Relaxed structures: V2GaC

A uniaxial stress strained V2GaC along [1-100]. Positive strain is tensile. The atoms and the rest of the lattice relaxed, so that the only stress is the imposed one.

V2GaC (P63/mmc), -1% uniaxial strain along [1-100], relaxed in r2SCAN:
{"group": "Cmcm", "cell": {"a": 2.92, "b": 5.002, "c": 12.831}, "sites": [["C", "4a", 0, 0, 0], ["Ga", "4c", 0, 0.3316, 0.25], ["V", "8f", 0, 0.3338, 0.5859]]}

V2GaC (P63/mmc), -1% uniaxial strain along [1-100], relaxed in PBEsol:
{"group": "Cmcm", "cell": {"a": 2.904, "b": 4.974, "c": 12.768}, "sites": [["C", "4a", 0, 0, 0], ["Ga", "4c", 0, 0.3315, 0.25], ["V", "8f", 0, 0.3339, 0.5859]]}

V2GaC (P63/mmc), -1% uniaxial strain along [1-100], relaxed in r2SCAN+rVV10:
{"group": "Cmcm", "cell": {"a": 2.912, "b": 4.989, "c": 12.805}, "sites": [["C", "4a", 0, 0, 0], ["Ga", "4c", 0, 0.3315, 0.25], ["V", "8f", 0, 0.3338, 0.5863]]}

V2GaC (P63/mmc), -0.5% uniaxial strain along [1-100], relaxed in r2SCAN:
{"group": "Cmcm", "cell": {"a": 2.919, "b": 5.028, "c": 12.809}, "sites": [["C", "4a", 0, 0, 0], ["Ga", "4c", 0, 0.3325, 0.25], ["V", "8f", 0, 0.3336, 0.5859]]}

V2GaC (P63/mmc), -0.5% uniaxial strain along [1-100], relaxed in PBEsol:
{"group": "Cmcm", "cell": {"a": 2.902, "b": 4.999, "c": 12.746}, "sites": [["C", "4a", 0, 0, 0], ["Ga", "4c", 0, 0.3324, 0.25], ["V", "8f", 0, 0.3336, 0.5858]]}

V2GaC (P63/mmc), -0.5% uniaxial strain along [1-100], relaxed in r2SCAN+rVV10:
{"group": "Cmcm", "cell": {"a": 2.911, "b": 5.014, "c": 12.783}, "sites": [["C", "4a", 0, 0, 0], ["Ga", "4c", 0, 0.3324, 0.25], ["V", "8f", 0, 0.3336, 0.5862]]}

V2GaC (P63/mmc), +0.5% uniaxial strain along [1-100], relaxed in r2SCAN:
{"group": "Cmcm", "cell": {"a": 2.916, "b": 5.078, "c": 12.763}, "sites": [["C", "4a", 0, 0, 0], ["Ga", "4c", 0, 0.3341, 0.25], ["V", "8f", 0, 0.3331, 0.5857]]}

V2GaC (P63/mmc), +0.5% uniaxial strain along [1-100], relaxed in PBEsol:
{"group": "Cmcm", "cell": {"a": 2.899, "b": 5.049, "c": 12.701}, "sites": [["C", "4a", 0, 0, 0], ["Ga", "4c", 0, 0.3342, 0.25], ["V", "8f", 0, 0.3331, 0.5856]]}

V2GaC (P63/mmc), +0.5% uniaxial strain along [1-100], relaxed in r2SCAN+rVV10:
{"group": "Cmcm", "cell": {"a": 2.908, "b": 5.064, "c": 12.737}, "sites": [["C", "4a", 0, 0, 0], ["Ga", "4c", 0, 0.3342, 0.25], ["V", "8f", 0, 0.3331, 0.586]]}

V2GaC (P63/mmc), +1% uniaxial strain along [1-100], relaxed in r2SCAN:
{"group": "Cmcm", "cell": {"a": 2.915, "b": 5.104, "c": 12.74}, "sites": [["C", "4a", 0, 0, 0], ["Ga", "4c", 0, 0.3349, 0.25], ["V", "8f", 0, 0.333, 0.5856]]}

V2GaC (P63/mmc), +1% uniaxial strain along [1-100], relaxed in PBEsol:
{"group": "Cmcm", "cell": {"a": 2.898, "b": 5.074, "c": 12.68}, "sites": [["C", "4a", 0, 0, 0], ["Ga", "4c", 0, 0.335, 0.25], ["V", "8f", 0, 0.3329, 0.5856]]}

V2GaC (P63/mmc), +1% uniaxial strain along [1-100], relaxed in r2SCAN+rVV10:
{"group": "Cmcm", "cell": {"a": 2.907, "b": 5.089, "c": 12.714}, "sites": [["C", "4a", 0, 0, 0], ["Ga", "4c", 0, 0.335, 0.25], ["V", "8f", 0, 0.3329, 0.586]]}

V2GaC (P63/mmc), +1% uniaxial strain along [1-100], other dimensions held, relaxed in r2SCAN:
{"group": "Cmcm", "cell": {"a": 2.917, "b": 5.104, "c": 12.786}, "sites": [["C", "4a", 0, 0, 0], ["Ga", "4c", 0, 0.3347, 0.25], ["V", "8f", 0, 0.333, 0.5855]]}

V2GaC (P63/mmc), +1% uniaxial strain along [1-100], other dimensions held, relaxed in PBEsol:
{"group": "Cmcm", "cell": {"a": 2.901, "b": 5.074, "c": 12.723}, "sites": [["C", "4a", 0, 0, 0], ["Ga", "4c", 0, 0.3348, 0.25], ["V", "8f", 0, 0.3329, 0.5854]]}

V2GaC (P63/mmc), +1% uniaxial strain along [1-100], other dimensions held, relaxed in r2SCAN+rVV10:
{"group": "Cmcm", "cell": {"a": 2.909, "b": 5.089, "c": 12.76}, "sites": [["C", "4a", 0, 0, 0], ["Ga", "4c", 0, 0.3348, 0.25], ["V", "8f", 0, 0.333, 0.5858]]}
